Relaxed structures: Y3Rh2Ag

Films of Y3Rh2Ag were cut with (110) or (101) faces. Each has the bulk's composition, and bare surfaces. Indices refer to the conventional cell of the ordered crystal (P4/mmm). The in-plane lattice was held at the bulk's, and all atoms relaxed.

The (110) surface of Y3Rh2Ag (P4/mmm), 9.6 Å film, relaxed in r2SCAN (VASP):
24
Lattice="10.7225 0 0 0 4.8766 0 0 0 20.1728" pbc="T T F"
Y 0 2.438 6.421
Y 3.349 2.438 6.379
Y 7.374 2.438 6.379
Ag 5.361 0 6.633
Rh 1.767 0 6.705
Rh 8.956 0 6.705
Ag 5.361 2.438 8.702
Rh 1.739 2.438 8.791
Rh 8.983 2.438 8.791
Y 0 0 8.896
Y 3.379 0 8.897
Y 7.343 0 8.897
Y 0 2.438 11.277
Y 3.379 2.438 11.276
Y 7.343 2.438 11.276
Rh 1.739 0 11.382
Rh 8.983 0 11.382
Ag 5.361 0 11.471
Rh 1.767 2.438 13.468
Ag 5.361 2.438 13.54
Rh 8.956 2.438 13.468
Y 0 0 13.752
Y 3.349 0 13.794
Y 7.374 0 13.794

The (110) surface of Y3Rh2Ag (P4/mmm), 9.6 Å film, relaxed in PBEsol (Quantum ESPRESSO):
24
Lattice="10.6026 0 0 0 4.8247 0 0 0 20.1728" pbc="T T F"
Y 3.317 2.412 6.411
Y 7.285 2.412 6.411
Y 0 2.412 6.451
Rh 1.747 0 6.742
Ag 5.301 0 6.67
Rh 8.855 0 6.742
Ag 5.301 2.412 8.706
Rh 1.72 2.412 8.788
Rh 8.883 2.412 8.788
Y 0 0 8.91
Y 3.346 0 8.915
Y 7.256 0 8.915
Y 0 2.412 11.263
Y 3.346 2.412 11.258
Y 7.256 2.412 11.258
Rh 1.72 0 11.385
Rh 8.883 0 11.385
Ag 5.301 0 11.467
Rh 1.747 2.412 13.43
Rh 8.855 2.412 13.43
Ag 5.301 2.412 13.503
Y 0 0 13.722
Y 3.317 0 13.762
Y 7.285 0 13.762

The (101) surface of Y3Rh2Ag (P4/mmm), 9.7 Å film, relaxed in r2SCAN (VASP):
18
Lattice="11.2631 0 0 0 3.4483 0 0 0 21.6404" pbc="T T F"
Y 7.018 0 6.641
Rh 1.112 1.724 6.948
Y 10.361 0 7.568
Ag 4.692 1.724 7.575
Rh 8.095 1.724 8.543
Y 2.341 0 8.587
Y 6.012 0 9.802
Rh 0.141 1.724 9.759
Y 9.248 0 10.82
Ag 3.617 1.724 10.82
Y 1.221 0 11.838
Rh 7.092 1.724 11.881
Y 4.893 0 13.054
Rh 10.402 1.724 13.097
Y 8.135 0 14.072
Ag 2.542 1.724 14.065
Rh 6.121 1.724 14.693
Y 0.215 0 14.999

The (101) surface of Y3Rh2Ag (P4/mmm), 9.7 Å film, relaxed in PBEsol (Quantum ESPRESSO):
18
Lattice="11.1376 0 0 0 3.4116 0 0 0 21.6404" pbc="T T F"
Y 6.939 0 6.68
Rh 1.104 1.706 6.983
Y 10.236 0 7.581
Ag 4.631 1.706 7.614
Y 2.311 0 8.616
Rh 7.997 1.706 8.576
Y 5.946 0 9.81
Rh 0.128 1.706 9.762
Y 9.145 0 10.82
Ag 3.577 1.706 10.82
Y 1.207 0 11.831
Rh 7.026 1.706 11.879
Y 4.842 0 13.024
Rh 10.294 1.706 13.065
Ag 2.522 1.706 14.026
Y 8.054 0 14.06
Rh 6.049 1.706 14.657
Y 0.214 0 14.96
